Crystal record: Ag3TeSe4 (Imma)

This crystal was built from Ag3TeSe4 (C2/m) by rearranging the Ag and Te atoms into a pattern of space group C2/c.

The geometry is from r2SCAN (VASP, 450 eV cutoff) under symmetry constraints. Values from PBEsol (VASP) and the machine-learned potential PET-OMAD-S follow a separate relaxation.

Computing times, on virtual CPUs of a shared Intel Xeon server
Method | k-points | One run
r2SCAN (VASP) | 5×5×5 | not given
r2SCAN (GPAW) | 5×5×5 | 19 min on 8 CPUs
PBEsol (VASP) | 5×5×5 | not given
mBEEF (VASP) | 5×5×5 | not given
PET-OMAD-S | n/a | under 1 s on 1 CPU
One run is the wall time to compute the 16-atom cell from scratch, at fixed geometry with those k-points, plus any analysis of its bands, orbitals and charges, which differs between methods.

The relaxed crystal lies within 0.1 Å of the higher symmetry Pm-3m. In a test of crystals so near a higher symmetry, about one in twenty had stopped over 1 meV per atom short of its minimum. The density of states is a broadened average over interpolated bands, and can be 20% or more from the value at the Fermi level itself. The k-mesh alone can make changes of about 3% in the density of states, so its trend here is hardly resolved.

The crystal is orthorhombic, Imma (No. 74), with a = 7.933 Å, b = 11.216 Å, c = 7.929 Å. Its sites are Se 4e (0, 1/4, 0.501), 4e (0, 1/4, 0.002), 8g (1/4, 0.0005, 3/4); Ag 4d (1/4, 1/4, 3/4), 4a (0, 0, 0), 4c (1/4, 1/4, 1/4); Te 4b (0, 0, 1/2).

Method | Formation energy (eV/atom) | Volume per atom (Å³) | Density of states within 0.4 eV of E_F (states/eV per atom)
r2SCAN | −0.064 | 22.05 | 0.44
PBEsol | −0.046 | 21.22 | 0.43
PET-OMAD-S | −0.022 | 21.61 | n/a

It has no band gap in r2SCAN, and the states at the Fermi level are mainly Se p and Ag d.

At 0 K, PET-OMAD-S finds it unstable, with imaginary vibration at the zone centre (down to 56i cm⁻¹).